Crystal record: CaYTiPt2 (I-4m2)

CaYTiPt2 was modelled from CaScTiPt2 (I-4m2) by replacing Sc by Y.

Method
The geometry is from r2SCAN (our DFT code, 500 eV cutoff) under symmetry constraints. Values from the hybrid HSE06 (our DFT code) follow a separate relaxation.

Computing times, on virtual CPUs of a shared Intel Xeon server
Method | k-points | One run
r2SCAN (our DFT code) | 9×9×9 | 2.6 min on 1 CPU
SCAN+rVV10 (VASP) | 9×9×9 | not given
r2SCAN+SOC (our DFT code) | 9×9×9 | 88 s on 12 CPUs
HSE06 (our DFT code) | 7×7×7 | 2.2 min on 4 CPUs
PBEsol+DMFT (w2dynamics) | 10×10×10 | not given
One run is the wall time to compute the 5-atom cell from scratch, at fixed geometry with those k-points, plus any analysis of its bands, orbitals and charges, which differs between methods. DMFT's k-points and times are for primitive cells, which can have fewer atoms, and one run covers its bands and all the iterations of its loop.

The plasma energy is the unscreened one, from the bands' slopes on the Fermi surface, which was sampled on a fine grid of its own, and not on the k-mesh. It is not the plasmon's energy, which is shifted by transitions between bands. Among metals that have been measured, Drude fits to optical data mostly come within 10% of such values for simple and noble metals. They are up to about 40% lower for transition metals and their compounds, and lower still for strongly correlated ones. The mean over directions is a root mean square. Spin-orbit coupling can matter with Pt: in tests on metals with 5d elements, it lowered the plasma energy by 5% typically and 17% at most. The resistivity is only the part that phonons cause in a perfect, ordered crystal, by the Boltzmann equation with harmonic phonons and no thermal expansion. In tests, half of 74 compounds measured 1.1 to 2 times r2SCAN's value, or 1.2 to 2.1 times PBEsol's, in part from their defects. A quarter measured more, carbides often several times as much, and a few about a third less than was computed. Spin-orbit coupling is left out, and can matter with Pt: in tests with Ta, W, Re, Ir and Pt, leaving it out put the resistivity 4 to 36% low. The mean over directions is the inverse of the mean conductivity, and is near a polycrystal's value. HSE06 tends to make a metal's bands too wide and its moments too large, so a GGA is often nearer to measurement.

Structure
The crystal is tetragonal (I-4m2). Its primitive cell in fractional coordinates:
a, b, c = 4.562, 4.562, 6.392 Å; α, β, γ = 110.91°, 69.09°, 90°
Ca 0 0 0
Y 0.25 0.25 0.5
Ti 0.75 0.75 0.5
Pt 0.3817 0.6183 0.2365
Pt 0.6183 0.3817 0.7635

Stability
At 0 K, r2SCAN finds no imaginary vibration in a supercell of 135 atoms.

Properties
Property | r2SCAN | HSE06
Formation energy (eV/atom) | −0.844 | −0.831
Volume per atom (Å³) | 22.96 | 22.94
Resistivity from phonons at 300 K (mean over directions), in μΩ cm | 57.4 | n/a
Drude plasma energy (mean over directions), in eV | 2.83 | n/a

It has no band gap in r2SCAN. It has none in HSE06 either. Dynamical mean-field theory (PBEsol+DMFT in w2dynamics; U = 3.7 eV and J = 0.57 eV on Ti d) describes the paramagnet at 600 K. Such results depend on U and J. The paramagnet is a Fermi liquid. It has a mass enhancement of 1.2 and no large unscreened d moment.